Magnetic moments of FeRh4Ge3 (Pbam)

The starting structure is that of Rh5Ge3 (Pbam), with the Rh on one of its sites replaced by Fe.

Method
VASP relaxed the atoms and the lattice in PBE, with PBE PAW potentials (Fe_pv, Ge_d, Rh_pv), a 520 eV cutoff, Gaussian smearing of 0.1 eV and 5×3×7 k-points along the computed cell's own vectors. The spins are collinear and spin–orbit coupling is left out, so no moment has an orbital part. An atom's moment is the part within a sphere round it, so the atoms' moments needn't add up to the cell's. In a test, such moments on V to Ni lay typically 0.2 to 0.4 μB from measured ordered moments. In a test, a search of spin orders like the one below ended with antiparallel spins for three in four known antiferromagnets, and with parallel ones for seven in eight ferromagnets.

Computing times, on virtual CPUs of a shared Intel Xeon server
Method | k-points | Work | Runs | Total CPU time
PBE (VASP) | 5×3×7 | 1 cell of 16 atoms, relaxed | 5 | 2.1 h
A total includes any relaxation, mostly from another method's geometry, and further runs for band edges, spin states, other properties or references, whose cells and meshes can differ.

The PBE formation energy is against the pure elements, each relaxed by the same method, and has no fitted corrections. In a test on known compounds, such values lay typically 0.05 eV per atom from measured enthalpies, and over 0.18 in one case of ten. It doesn't show whether the crystal is stable against other compounds.

Structure
The crystal is orthorhombic, Pbam (No. 55), with a = 5.579 Å, b = 10.304 Å, c = 3.955 Å. These and the sites are of the conventional cell, and the computed one has 16 atoms.

Element | Site | Position | Spin moment in PBE (μB)
Fe | 2a | 0, 0, 0 | 2.45
Ge | 4h | 0.1296, 0.1532, 1/2 | −0.04
Ge | 2c | 0, 1/2, 0 | −0.02
Rh | 4g | 0.3834, 0.2270, 0 | 0.03
Rh | 4h | 0.1988, 0.4038, 1/2 | 0.00

Results
Property | Method and value
Net spin moment of the 16-atom cell | PBE gives 4.74 μB
Formation energy | PBE gives −0.351 eV/atom
Volume | PBE gives 14.21 Å³ per atom

In PBE the state given has parallel spins, and no gap or one of under 0.1 eV. Its spins started with sizes of 3 μB on Fe. The crystal was first relaxed from a start with parallel spins, and one other pattern of signs was then tried at that geometry. The first state is the one given. The other had antiparallel spins that cancel, and lay 39 meV per atom of Fe above it. An order that wasn't tried may lie lower. The relaxation kept the symmetry of the atoms and their starting spins. Any distortions of under 0.02 Å were then averaged out.